Relaxed structures: TiRu2Ga

In TiRu2Ga, every Ru atom was replaced by Mn, Fe, Ni or Rh. Each began in the structure of TiRu2Ga, and the atoms and the lattice relaxed within its symmetry.

TiRu2Ga (Fm-3m), relaxed in vdW-DF-cx (Quantum ESPRESSO):
{"group": "Fm-3m", "cell": {"a": 6.036}, "sites": [["Ga", "4b", 0, 0, 0.5], ["Ru", "8c", 0.25, 0.25, 0.25], ["Ti", "4a", 0, 0, 0]]}

TiRu2Ga (Fm-3m), relaxed in rSCAN (GPAW):
{"group": "Fm-3m", "cell": {"a": 6.057}, "sites": [["Ga", "4b", 0, 0, 0.5], ["Ru", "8c", 0.25, 0.25, 0.25], ["Ti", "4a", 0, 0, 0]]}

TiRu2Ga (Fm-3m), relaxed in r2SCAN-L (VASP):
{"group": "Fm-3m", "cell": {"a": 6.085}, "sites": [["Ga", "4b", 0, 0, 0.5], ["Ru", "8c", 0.25, 0.25, 0.25], ["Ti", "4a", 0, 0, 0]]}

TiRu2Ga (Fm-3m), relaxed in HSE06 (VASP):
{"group": "Fm-3m", "cell": {"a": 6.043}, "sites": [["Ga", "4b", 0, 0, 0.5], ["Ru", "8c", 0.25, 0.25, 0.25], ["Ti", "4a", 0, 0, 0]]}

TiMn2Ga (Fm-3m), spin-polarized, relaxed in r2SCAN (VASP) (doubtful):
{"group": "Fm-3m", "cell": {"a": 6.117}, "sites": [["Ga", "4b", 0, 0, 0.5], ["Mn", "8c", 0.25, 0.25, 0.25], ["Ti", "4a", 0, 0, 0]]}

TiMn2Ga (Fm-3m), spin-polarized, relaxed in PBEsol (VASP) (doubtful):
{"group": "Fm-3m", "cell": {"a": 5.858}, "sites": [["Ga", "4b", 0, 0, 0.5], ["Mn", "8c", 0.25, 0.25, 0.25], ["Ti", "4a", 0, 0, 0]]}

TiMn2Ga (Fm-3m), spin-polarized, relaxed in r2SCAN-L (VASP) (doubtful):
{"group": "Fm-3m", "cell": {"a": 5.934}, "sites": [["Ga", "4b", 0, 0, 0.5], ["Mn", "8c", 0.25, 0.25, 0.25], ["Ti", "4a", 0, 0, 0]]}

TiFe2Ga (Fm-3m), spin-polarized, relaxed in r2SCAN (VASP) (doubtful):
{"group": "Fm-3m", "cell": {"a": 5.958}, "sites": [["Fe", "8c", 0.25, 0.25, 0.25], ["Ga", "4b", 0, 0, 0.5], ["Ti", "4a", 0, 0, 0]]}

TiFe2Ga (Fm-3m), spin-polarized, relaxed in r2SCAN-L (VASP):
{"group": "Fm-3m", "cell": {"a": 5.802}, "sites": [["Fe", "8c", 0.25, 0.25, 0.25], ["Ga", "4b", 0, 0, 0.5], ["Ti", "4a", 0, 0, 0]]}

TiNi2Ga (Fm-3m), relaxed in r2SCAN (VASP):
{"group": "Fm-3m", "cell": {"a": 5.837}, "sites": [["Ga", "4b", 0, 0, 0.5], ["Ni", "8c", 0.25, 0.25, 0.25], ["Ti", "4a", 0, 0, 0]]}

TiNi2Ga (Fm-3m), relaxed in r2SCAN-L (VASP):
{"group": "Fm-3m", "cell": {"a": 5.853}, "sites": [["Ga", "4b", 0, 0, 0.5], ["Ni", "8c", 0.25, 0.25, 0.25], ["Ti", "4a", 0, 0, 0]]}

TiRh2Ga (Fm-3m), unstable to distortion according to a learned potential, relaxed in r2SCAN (VASP):
{"group": "Fm-3m", "cell": {"a": 6.087}, "sites": [["Ga", "4b", 0, 0, 0.5], ["Rh", "8c", 0.25, 0.25, 0.25], ["Ti", "4a", 0, 0, 0]]}

TiRh2Ga (Fm-3m), unstable to distortion according to a learned potential, relaxed in PBEsol (VASP):
{"group": "Fm-3m", "cell": {"a": 6.054}, "sites": [["Ga", "4b", 0, 0, 0.5], ["Rh", "8c", 0.25, 0.25, 0.25], ["Ti", "4a", 0, 0, 0]]}

TiRh2Ga (Fm-3m), unstable to distortion according to a learned potential, relaxed in vdW-DF-cx (Quantum ESPRESSO):
{"group": "Fm-3m", "cell": {"a": 6.059}, "sites": [["Ga", "4b", 0, 0, 0.5], ["Rh", "8c", 0.25, 0.25, 0.25], ["Ti", "4a", 0, 0, 0]]}

TiRh2Ga (Fm-3m), unstable to distortion according to a learned potential, relaxed in rSCAN (GPAW):
{"group": "Fm-3m", "cell": {"a": 6.089}, "sites": [["Ga", "4b", 0, 0, 0.5], ["Rh", "8c", 0.25, 0.25, 0.25], ["Ti", "4a", 0, 0, 0]]}

TiRh2Ga (Fm-3m), unstable to distortion according to a learned potential, relaxed in r2SCAN-L (VASP):
{"group": "Fm-3m", "cell": {"a": 6.109}, "sites": [["Ga", "4b", 0, 0, 0.5], ["Rh", "8c", 0.25, 0.25, 0.25], ["Ti", "4a", 0, 0, 0]]}

TiRh2Ga (Fm-3m), unstable to distortion according to a learned potential, relaxed in HSE06 (VASP):
{"group": "Fm-3m", "cell": {"a": 6.066}, "sites": [["Ga", "4b", 0, 0, 0.5], ["Rh", "8c", 0.25, 0.25, 0.25], ["Ti", "4a", 0, 0, 0]]}

TiRh2Ga (Fm-3m), unstable to distortion according to a learned potential, relaxed in LDA (SIESTA):
{"group": "Fm-3m", "cell": {"a": 6.016}, "sites": [["Ga", "4b", 0, 0, 0.5], ["Rh", "8c", 0.25, 0.25, 0.25], ["Ti", "4a", 0, 0, 0]]}

TiMn2Ga (Fm-3m), held on the lattice of TiRu2Ga, spin-polarized, relaxed in r2SCAN (VASP) (doubtful):
{"group": "Fm-3m", "cell": {"a": 6.067}, "sites": [["Ga", "4b", 0, 0, 0.5], ["Mn", "8c", 0.25, 0.25, 0.25], ["Ti", "4a", 0, 0, 0]]}

TiMn2Ga (Fm-3m), held on the lattice of TiRu2Ga, spin-polarized, relaxed in PBEsol (VASP) (doubtful):
{"group": "Fm-3m", "cell": {"a": 6.032}, "sites": [["Ga", "4b", 0, 0, 0.5], ["Mn", "8c", 0.25, 0.25, 0.25], ["Ti", "4a", 0, 0, 0]]}

TiMn2Ga (Fm-3m), held on the lattice of TiRu2Ga, spin-polarized, relaxed in r2SCAN-L (VASP) (doubtful):
{"group": "Fm-3m", "cell": {"a": 6.085}, "sites": [["Ga", "4b", 0, 0, 0.5], ["Mn", "8c", 0.25, 0.25, 0.25], ["Ti", "4a", 0, 0, 0]]}
